Tetragonal TiV5Sb2 from first principles

The starting structure is a calculated one from the Open Quantum Materials Database.

Method
The geometry is from r2SCAN (500 eV cutoff) under symmetry constraints. Values from the hybrid HSE06 and PBEsol follow a separate relaxation.

Computing times, on virtual CPUs of a shared AMD EPYC server
Method | k-points | One run
r2SCAN | 7×7×8 | 48 s on 1 CPU
PBEsol | 7×7×8 | 41 s on 1 CPU
r2SCAN+SOC | 7×7×8 | 96 s on 2 CPUs
HSEsol | 6×6×7 | 84 s on 4 CPUs
HSE06 | 6×6×7 | 87 s on 4 CPUs
One run is the wall time to compute the 8-atom cell from scratch, at fixed geometry with those k-points, plus any analysis of its bands, orbitals and charges, which differs between methods.

The resistivity is only the part that phonons cause in a perfect, ordered crystal, by the Boltzmann equation with harmonic phonons and no thermal expansion. In tests, half of 74 compounds measured 1.1 to 2 times r2SCAN's value, or 1.2 to 2.1 times PBEsol's, in part from their defects. A quarter measured more, carbides often several times as much, and a few about a third less than was computed. With a mean free path under about 3 nm a real metal's resistivity begins to saturate. That is left out, and may be why PBEsol puts titanium's and vanadium's about 25% high. Vanadium's is 60% high in r2SCAN, which makes its coupling too strong. The mean over directions is the inverse of the mean conductivity, and is near a polycrystal's value. HSE06 tends to make a metal's bands too wide and its moments too large, so a GGA is often nearer to measurement.

Properties
Method | Formation energy (eV/atom) | Volume per atom (Å³) | Resistivity from phonons at 300 K (mean over directions), in μΩ cm | Bulk modulus (GPa)
r2SCAN | −0.284 | 15.21 | 96.6 | n/a
HSE06 | −0.359 | 14.97 | n/a | n/a
PBEsol | −0.274 | 14.86 | n/a | 178

It has no band gap in r2SCAN, and the states at the Fermi level are mainly V d. It has none in HSEsol or HSE06 either.

Stability
At 0 K, r2SCAN finds no imaginary vibration in a supercell of 96 atoms.

Structure
The crystal is tetragonal (P-4m2). Its primitive cell in extended XYZ format, in Å:
8
Lattice="4.9593 0 0 0 4.9593 0 0 0 4.9461" pbc="T T T"
Ti 0 0 0
V 0 0 2.473
V 2.48 1.243 1.241
V 1.243 2.48 3.705
V 2.48 3.717 1.241
V 3.717 2.48 3.705
Sb 2.48 0 3.702
Sb 0 2.48 1.244